Relaxed structures: GaAl3P2Sb2

In GaAl3P2Sb2, one P atom in 12 (next to 2 Al and 2 Ga) was replaced by Si, Ge or Se. All runs used one cell of 48 atoms, in which the atoms and the lattice relaxed.

GaAl3P2Sb2 (Cm), relaxed in PBEsol:
{"group": "Cm", "cell": {"a": 13.549, "b": 4.101, "c": 7.105, "beta": 100.05}, "sites": [["Al", "2a", 0.0078, 0.5, 0.4808], ["Al", "2a", 0.2625, 0.5, 0.2741], ["Al", "2a", 0.4913, 0.5, 0.0235], ["Ga", "2a", 0.2379, 0, 0.7233], ["P", "2a", 0.1858, 0.5, 0.5519], ["P", "2a", 0.4418, 0.5, 0.3266], ["Sb", "2a", 0.189, 0, 0.0665], ["Sb", "2a", 0.434, 0, 0.8033]]}

GaAl3P2Sb2 (Cm), relaxed in r2SCAN+SOC:
{"group": "Cm", "cell": {"a": 13.588, "b": 4.112, "c": 7.128, "beta": 100.05}, "sites": [["Al", "2a", 0.0075, 0.5, 0.4812], ["Al", "2a", 0.2624, 0.5, 0.274], ["Al", "2a", 0.4917, 0.5, 0.0232], ["Ga", "2a", 0.2382, 0, 0.724], ["P", "2a", 0.1855, 0.5, 0.5515], ["P", "2a", 0.4417, 0.5, 0.3254], ["Sb", "2a", 0.1891, 0, 0.0668], ["Sb", "2a", 0.4341, 0, 0.8038]]}

Si substituting for P (next to 2 Al and 2 Ga) in GaAl3P2Sb2 (Cm), 1 in 12, relaxed in r2SCAN:
48
Lattice="5.5918 6.1066 7.0906 5.5918 -6.1066 7.0906 8.0525 -6.1066 -7.0711" pbc="T T T"
Al 7.31 -4.072 -3.418
P 7.966 -6.107 -2.276
P 8.026 -2.036 -2.297
Al 10.335 -6.107 -1.937
Al 10.404 -2.044 -1.949
Sb 11.134 -8.131 -0.431
Sb 11.134 -4.082 -0.431
Sb 4.337 -2.043 -0.448
Al 6.924 -6.107 -0.161
Al 6.962 -2.025 -0.176
Sb 14.313 -10.159 1.407
Sb 14.296 -6.107 1.413
Sb 7.48 -4.068 1.412
Sb 14.313 -2.055 1.407
Sb 7.509 0 1.416
Ga 10.071 0 1.944
Ga 10.052 -8.153 1.974
Ga 10.052 -4.06 1.974
Ga 3.243 -2.012 1.982
P 10.56 -6.107 3.195
P 10.565 -2.026 3.192
Si 3.743 0 3.212
P 10.565 2.026 3.192
Al 12.897 -6.107 3.684
Al 6.073 -4.069 3.682
Al 12.902 -2.035 3.673
Al 6.104 0 3.702
P 6.802 -6.107 4.786
P 13.618 -4.071 4.794
P 6.823 -2.052 4.797
P 6.823 2.052 4.797
Al 9.177 -6.107 5.143
Al 15.996 -4.063 5.141
Al 9.184 -2.046 5.137
Al 9.184 2.046 5.137
Sb 16.765 -6.107 6.63
Sb 9.929 -4.064 6.643
Sb 9.895 0 6.658
Al 5.746 -6.107 6.913
Al 12.554 -4.081 6.915
Al 5.713 -2.034 6.892
Al 5.713 2.034 6.892
Sb 13.072 -2.039 8.502
Ga 8.835 -4.095 9.072
Ga 8.807 0 9.075
P 9.328 -2.03 10.267
P 9.328 2.03 10.267
Al 11.664 -2.038 10.773

Si substituting for P (next to 2 Al and 2 Ga) in GaAl3P2Sb2 (Cm), 1 in 12, relaxed in PBEsol:
48
Lattice="5.5778 6.0846 7.0719 5.5778 -6.0846 7.0719 8.0298 -6.0846 -7.0505" pbc="T T T"
Al 7.286 -4.055 -3.408
P 7.937 -6.085 -2.275
P 8.006 -2.028 -2.296
Al 10.296 -6.085 -1.932
Al 10.375 -2.038 -1.943
Sb 11.102 -8.098 -0.425
Sb 11.102 -4.072 -0.425
Sb 4.329 -2.035 -0.44
Al 6.904 -6.085 -0.16
Al 6.951 -2.016 -0.176
Sb 14.279 -10.119 1.408
Sb 14.256 -6.085 1.415
Sb 7.461 -4.053 1.413
Sb 14.279 -2.05 1.408
Sb 7.492 0 1.421
Ga 10.049 0 1.941
Ga 10.026 -8.124 1.975
Ga 10.026 -4.046 1.975
Ga 3.238 -2.008 1.98
P 10.528 -6.085 3.187
P 10.535 -2.018 3.181
Si 3.731 0 3.205
P 10.535 2.018 3.181
Al 12.858 -6.085 3.678
Al 6.052 -4.055 3.675
Al 12.864 -2.029 3.664
Al 6.086 0 3.698
P 6.786 -6.085 4.767
P 13.584 -4.056 4.776
P 6.809 -2.045 4.778
P 6.809 2.045 4.778
Al 9.152 -6.085 5.131
Al 15.953 -4.047 5.129
Al 9.162 -2.04 5.124
Al 9.162 2.04 5.124
Sb 16.726 -6.085 6.615
Sb 9.906 -4.05 6.631
Sb 9.864 0 6.647
Al 5.741 -6.085 6.893
Al 12.529 -4.068 6.895
Al 5.701 -2.025 6.868
Al 5.701 2.025 6.868
Sb 13.038 -2.032 8.485
Ga 8.816 -4.077 9.052
Ga 8.783 0 9.057
P 9.301 -2.024 10.237
P 9.301 2.024 10.237
Al 11.629 -2.03 10.746

Si substituting for P (next to 2 Al and 2 Ga) in GaAl3P2Sb2 (Cm), 1 in 12, relaxed in r2SCAN+SOC:
48
Lattice="5.5896 6.1093 7.0871 5.5896 -6.1093 7.0871 8.0513 -6.1093 -7.0692" pbc="T T T"
Al 7.309 -4.074 -3.417
P 7.964 -6.109 -2.275
P 8.024 -2.037 -2.296
Al 10.333 -6.109 -1.937
Al 10.402 -2.044 -1.95
Sb 11.131 -8.135 -0.433
Sb 11.131 -4.083 -0.433
Sb 4.336 -2.044 -0.449
Al 6.922 -6.109 -0.16
Al 6.961 -2.026 -0.175
Sb 14.309 -10.163 1.404
Sb 14.292 -6.109 1.411
Sb 7.477 -4.069 1.41
Sb 14.309 -2.055 1.404
Sb 7.507 0 1.414
Ga 10.069 0 1.943
Ga 10.049 -8.157 1.972
Ga 10.049 -4.062 1.972
Ga 3.243 -2.013 1.981
P 10.557 -6.109 3.192
P 10.562 -2.027 3.189
Si 3.742 0 3.208
P 10.562 2.027 3.189
Al 12.894 -6.109 3.681
Al 6.071 -4.071 3.68
Al 12.899 -2.035 3.671
Al 6.103 0 3.699
P 6.799 -6.109 4.784
P 13.614 -4.073 4.791
P 6.821 -2.052 4.795
P 6.821 2.052 4.795
Al 9.175 -6.109 5.141
Al 15.992 -4.065 5.138
Al 9.181 -2.047 5.135
Al 9.181 2.047 5.135
Sb 16.76 -6.109 6.625
Sb 9.926 -4.066 6.638
Sb 9.891 0 6.653
Al 5.745 -6.109 6.911
Al 12.55 -4.083 6.912
Al 5.711 -2.035 6.89
Al 5.711 2.035 6.89
Sb 13.067 -2.04 8.497
Ga 8.832 -4.097 9.068
Ga 8.805 0 9.07
P 9.324 -2.031 10.261
P 9.324 2.031 10.261
Al 11.661 -2.039 10.768

Ge substituting for P (next to 2 Al and 2 Ga) in GaAl3P2Sb2 (Cm), 1 in 12, relaxed in r2SCAN:
48
Lattice="5.594 6.1109 7.0923 5.594 -6.1109 7.0923 8.0574 -6.1109 -7.0743" pbc="T T T"
Al 7.314 -4.073 -3.42
P 7.962 -6.111 -2.276
P 8.031 -2.037 -2.299
Al 10.409 -2.045 -1.951
Al 10.324 -6.111 -1.919
Sb 4.343 -2.044 -0.452
Sb 11.137 -8.139 -0.429
Sb 11.137 -4.082 -0.429
Al 6.922 -6.111 -0.159
Al 6.968 -2.027 -0.176
Sb 14.316 -10.163 1.402
Sb 14.302 -6.111 1.412
Sb 7.484 -4.071 1.411
Sb 14.316 -2.058 1.402
Sb 7.521 0 1.412
Ga 10.082 0 1.94
Ga 10.057 -8.161 1.976
Ga 10.057 -4.061 1.976
Ga 3.239 -2.03 1.97
P 10.565 -6.111 3.195
P 10.571 -2.025 3.192
Ge 3.75 0 3.23
P 10.571 2.025 3.192
Al 12.903 -6.111 3.683
Al 6.076 -4.072 3.682
Al 12.908 -2.038 3.672
Al 6.129 0 3.703
P 6.806 -6.111 4.786
P 13.625 -4.074 4.793
P 6.83 -2.056 4.8
P 6.83 2.056 4.8
Al 9.182 -6.111 5.143
Al 16.003 -4.066 5.141
Al 9.191 -2.048 5.138
Al 9.191 2.048 5.138
Sb 16.776 -6.111 6.627
Sb 9.937 -4.067 6.64
Sb 9.896 0 6.661
Al 5.75 -6.111 6.913
Al 12.562 -4.084 6.916
Al 5.713 -2.032 6.892
Al 5.713 2.032 6.892
Sb 13.078 -2.04 8.504
Ga 8.833 -4.081 9.063
Ga 8.809 0 9.079
P 9.332 -2.028 10.27
P 9.332 2.028 10.27
Al 11.67 -2.039 10.774

Ge substituting for P (next to 2 Al and 2 Ga) in GaAl3P2Sb2 (Cm), 1 in 12, relaxed in PBEsol:
48
Lattice="5.5802 6.0892 7.0739 5.5802 -6.0892 7.0739 8.0352 -6.0892 -7.054" pbc="T T T"
Al 7.29 -4.057 -3.411
P 7.931 -6.089 -2.276
P 8.011 -2.029 -2.299
Al 10.282 -6.089 -1.911
Al 10.381 -2.039 -1.945
Sb 11.105 -8.107 -0.423
Sb 11.105 -4.072 -0.423
Sb 4.335 -2.036 -0.446
Al 6.901 -6.089 -0.159
Al 6.957 -2.018 -0.177
Sb 14.281 -10.124 1.402
Sb 14.263 -6.089 1.414
Sb 7.465 -4.056 1.412
Sb 14.281 -2.055 1.402
Sb 7.505 0 1.416
Ga 10.062 0 1.936
Ga 10.032 -8.132 1.978
Ga 10.032 -4.047 1.978
Ga 3.233 -2.026 1.968
P 10.534 -6.089 3.186
P 10.541 -2.017 3.181
Ge 3.738 0 3.226
P 10.541 2.017 3.181
Al 12.864 -6.089 3.678
Al 6.056 -4.058 3.674
Al 12.87 -2.033 3.663
Al 6.114 0 3.699
P 6.791 -6.089 4.766
P 13.592 -4.06 4.775
P 6.816 -2.05 4.781
P 6.816 2.05 4.781
Al 9.157 -6.089 5.13
Al 15.961 -4.05 5.129
Al 9.17 -2.041 5.125
Al 9.17 2.041 5.125
Sb 16.738 -6.089 6.611
Sb 9.915 -4.053 6.628
Sb 9.864 0 6.651
Al 5.745 -6.089 6.893
Al 12.538 -4.071 6.897
Al 5.7 -2.023 6.868
Al 5.7 2.023 6.868
Sb 13.045 -2.033 8.486
Ga 8.813 -4.063 9.042
Ga 8.785 0 9.062
P 9.306 -2.022 10.24
P 9.306 2.022 10.24
Al 11.636 -2.031 10.748

Ge substituting for P (next to 2 Al and 2 Ga) in GaAl3P2Sb2 (Cm), 1 in 12, relaxed in r2SCAN+SOC:
48
Lattice="5.5917 6.114 7.0883 5.5917 -6.114 7.0883 8.0564 -6.114 -7.072" pbc="T T T"
Al 7.313 -4.075 -3.419
P 7.96 -6.114 -2.276
P 8.029 -2.038 -2.298
Al 10.407 -2.046 -1.952
Al 10.323 -6.114 -1.919
Sb 4.342 -2.045 -0.454
Sb 11.134 -8.144 -0.431
Sb 11.134 -4.084 -0.431
Al 6.921 -6.114 -0.159
Al 6.966 -2.028 -0.176
Sb 14.311 -10.169 1.399
Sb 14.298 -6.114 1.409
Sb 7.481 -4.073 1.409
Sb 14.311 -2.059 1.399
Sb 7.519 0 1.41
Ga 10.08 0 1.939
Ga 10.054 -8.165 1.974
Ga 10.054 -4.063 1.974
Ga 3.238 -2.031 1.969
P 10.562 -6.114 3.192
P 10.568 -2.027 3.189
Ge 3.749 0 3.226
P 10.568 2.027 3.189
Al 12.9 -6.114 3.68
Al 6.074 -4.074 3.68
Al 12.905 -2.039 3.67
Al 6.128 0 3.7
P 6.803 -6.114 4.783
P 13.621 -4.076 4.79
P 6.827 -2.056 4.797
P 6.827 2.056 4.797
Al 9.179 -6.114 5.14
Al 15.999 -4.068 5.137
Al 9.188 -2.048 5.136
Al 9.188 2.048 5.136
Sb 16.771 -6.114 6.621
Sb 9.933 -4.069 6.634
Sb 9.892 0 6.655
Al 5.748 -6.114 6.91
Al 12.558 -4.086 6.913
Al 5.71 -2.034 6.889
Al 5.71 2.034 6.889
Sb 13.073 -2.041 8.498
Ga 8.83 -4.083 9.057
Ga 8.806 0 9.073
P 9.328 -2.029 10.263
P 9.328 2.029 10.263
Al 11.666 -2.04 10.768

Se substituting for P (next to 2 Al and 2 Ga) in GaAl3P2Sb2 (Cm), 1 in 12, relaxed in r2SCAN:
48
Lattice="5.5371 6.2463 6.9881 5.5371 -6.2463 6.9881 8.0368 -6.2463 -7.0187" pbc="T T T"
Al 7.281 -4.153 -3.376
P 7.965 -6.246 -2.309
P 7.979 -2.078 -2.298
Al 10.347 -2.07 -1.932
Al 10.301 -6.246 -1.849
Sb 11.085 -8.343 -0.495
Sb 11.085 -4.15 -0.495
Sb 4.31 -2.089 -0.507
Al 6.919 -6.246 -0.172
Al 6.935 -2.091 -0.169
Sb 14.206 -10.404 1.335
Sb 14.224 -6.246 1.343
Sb 14.206 -2.089 1.335
Sb 7.445 0 1.338
Sb 7.438 -4.169 1.352
Ga 10.007 -8.326 1.93
Ga 10.007 -4.166 1.93
Ga 3.196 -2.292 1.871
Ga 10.02 0 1.923
P 10.49 -6.246 3.119
P 10.492 -2.081 3.108
Se 3.696 0 3.102
P 10.492 2.081 3.108
Al 12.82 -6.246 3.609
Al 6.048 -4.173 3.619
Al 12.818 -2.093 3.612
Al 6.133 0 3.635
P 6.736 -6.246 4.702
P 13.516 -4.169 4.69
P 6.729 -2.088 4.706
P 6.729 2.088 4.706
Al 9.1 -6.246 5.066
Al 15.884 -4.177 5.056
Al 9.11 -2.075 5.054
Al 9.11 2.075 5.054
Sb 16.636 -6.246 6.498
Sb 9.847 -4.157 6.481
Sb 9.829 0 6.501
Al 5.697 -6.246 6.829
Al 12.472 -4.155 6.819
Al 5.678 -2.071 6.833
Al 5.678 2.071 6.833
Sb 12.975 -2.077 8.34
Ga 8.733 -3.954 8.859
Ga 8.76 0 8.923
P 9.249 -2.024 10.136
P 9.249 2.024 10.136
Al 11.585 -2.074 10.607

Se substituting for P (next to 2 Al and 2 Ga) in GaAl3P2Sb2 (Cm), 1 in 12, relaxed in PBEsol:
48
Lattice="5.5206 6.2194 6.9725 5.5206 -6.2194 6.9725 8.0098 -6.2194 -7.0007" pbc="T T T"
Al 7.25 -4.135 -3.356
P 7.939 -6.219 -2.308
P 7.952 -2.069 -2.297
Al 10.31 -2.061 -1.927
Al 10.268 -6.219 -1.843
Sb 11.052 -8.309 -0.488
Sb 11.052 -4.13 -0.488
Sb 4.303 -2.078 -0.509
Al 6.906 -6.219 -0.172
Al 6.923 -2.083 -0.168
Sb 14.151 -10.363 1.343
Sb 14.151 -2.076 1.343
Sb 7.427 0 1.341
Sb 14.179 -6.219 1.353
Sb 7.418 -4.152 1.356
Ga 9.981 -8.29 1.931
Ga 9.981 -4.149 1.931
Ga 3.181 -2.277 1.855
Ga 9.994 0 1.926
P 10.455 -6.219 3.108
P 10.455 -2.073 3.099
Se 3.68 0 3.088
P 10.455 2.073 3.099
Al 12.774 -6.219 3.611
Al 6.028 -4.153 3.615
Al 12.771 -2.084 3.617
Al 6.114 0 3.63
P 6.714 -6.219 4.683
P 13.473 -4.151 4.675
P 6.708 -2.08 4.693
P 6.708 2.08 4.693
Al 9.068 -6.219 5.047
Al 15.831 -4.158 5.045
Al 9.078 -2.064 5.04
Al 9.078 2.064 5.04
Sb 16.583 -6.219 6.487
Sb 9.823 -4.142 6.464
Sb 9.802 0 6.49
Al 5.682 -6.219 6.807
Al 12.443 -4.136 6.805
Al 5.667 -2.062 6.819
Al 5.667 2.062 6.819
Sb 12.938 -2.067 8.329
Ga 8.702 -3.943 8.828
Ga 8.737 0 8.902
P 9.219 -2.02 10.114
P 9.219 2.02 10.114
Al 11.548 -2.067 10.588

Se substituting for P (next to 2 Al and 2 Ga) in GaAl3P2Sb2 (Cm), 1 in 12, relaxed in r2SCAN+SOC:
48
Lattice="5.5354 6.2512 6.9813 5.5354 -6.2512 6.9813 8.0358 -6.2512 -7.013" pbc="T T T"
Al 7.282 -4.156 -3.378
P 7.964 -6.251 -2.31
P 7.978 -2.079 -2.299
Al 10.346 -2.07 -1.93
Al 10.3 -6.251 -1.849
Sb 11.083 -8.349 -0.497
Sb 11.083 -4.153 -0.497
Sb 4.305 -2.092 -0.502
Al 6.916 -6.251 -0.174
Al 6.931 -2.093 -0.171
Sb 14.209 -10.41 1.33
Sb 14.223 -6.251 1.337
Sb 7.436 -4.173 1.348
Sb 14.209 -2.092 1.33
Sb 7.443 0 1.334
Ga 10.003 -8.333 1.927
Ga 10.003 -4.169 1.927
Ga 3.201 -2.294 1.884
Ga 10.016 0 1.921
P 10.488 -6.251 3.116
P 10.49 -2.083 3.104
Se 3.692 0 3.096
P 10.49 2.083 3.104
Al 12.818 -6.251 3.601
Al 6.045 -4.177 3.613
Al 12.817 -2.095 3.603
Al 6.127 0 3.628
P 6.736 -6.251 4.697
P 13.513 -4.172 4.683
P 6.727 -2.089 4.698
P 6.727 2.089 4.698
Al 9.099 -6.251 5.066
Al 15.881 -4.181 5.052
Al 9.108 -2.078 5.05
Al 9.108 2.078 5.05
Sb 16.633 -6.251 6.492
Sb 9.841 -4.159 6.48
Sb 9.824 0 6.495
Al 5.698 -6.251 6.825
Al 12.467 -4.158 6.81
Al 5.677 -2.074 6.826
Al 5.677 2.074 6.826
Sb 12.971 -2.079 8.329
Ga 8.736 -3.957 8.866
Ga 8.758 0 8.919
P 9.245 -2.02 10.125
P 9.245 2.02 10.125
Al 11.581 -2.074 10.594
